Cubic MgCd3Ir4Rh4Al4 from first principles

MgCd3Ir4Rh4Al4 was modelled from MgIrRhAl (F-43m) by replacing 75% of the Mg by Cd in an ordered pattern.

Method
VASP relaxed the cell in r2SCAN, with PBE PAW potentials (Mg, Al, Rh_pv, Cd, Ir), a 450 eV cutoff, Gaussian smearing of 0.1 eV. A copy was also relaxed with PBEsol (VASP) and the machine-learned potential PET-OMat-S.

Computing times, on virtual CPUs of a shared Intel Xeon server
Method | k-points | One run
r2SCAN (VASP) | 5×5×5 | not given
r2SCAN (GPAW) | 5×5×5 | 11 min on 8 CPUs
PBEsol (VASP) | 5×5×5 | not given
TASK (VASP) | 5×5×5 | not given
LAK (VASP) | 5×5×5 | not given
PET-OMat-S | n/a | under 1 s on 1 CPU
One run is the wall time to compute the 16-atom cell from scratch, at fixed geometry with those k-points, plus any analysis of its bands, orbitals and charges, which differs between methods.

The density of states is a broadened average over interpolated bands, and can be 20% or more from the value at the Fermi level itself.

Structure
The crystal is cubic (P-43m). Its primitive cell in extended XYZ format, in Å:
16
Lattice="4.3649 -4.3649 0 0 0 -6.173 4.3649 4.3649 0" pbc="T T T"
Cd 0 0 0
Cd 2.182 2.182 -3.086
Cd 4.365 0 0
Mg 2.182 -2.182 -3.086
Al 4.365 0 -3.086
Al 2.182 -2.182 0
Al 0 0 -3.086
Al 2.182 2.182 0
Rh 4.33 -2.182 -1.568
Rh 6.547 0.035 -4.605
Rh 4.4 2.182 -1.568
Rh 2.182 -0.035 -4.605
Ir 4.399 2.182 -4.606
Ir 2.182 -0.034 -1.567
Ir 4.331 -2.182 -4.606
Ir 6.547 0.034 -1.567

Properties
Property | r2SCAN | PBEsol | PET-OMat-S
Formation energy (eV/atom) | −0.540 | −0.462 | −0.475
Volume per atom (Å³) | 14.70 | 14.54 | 15.06
Bulk modulus (GPa) | n/a | n/a | 180
Density of states within 0.4 eV of E_F (states/eV per atom) | 0.33 | 0.37 | n/a

It has no band gap in r2SCAN, and the states at the Fermi level are mainly Rh d and Ir d. With 7×7×7 k-points in place of 5×5×5, r2SCAN gives a density of states within 0.4 eV of E_F of 0.30 states/eV per atom.

Stability
At 0 K, PET-OMat-S finds no imaginary vibration at the zone centre.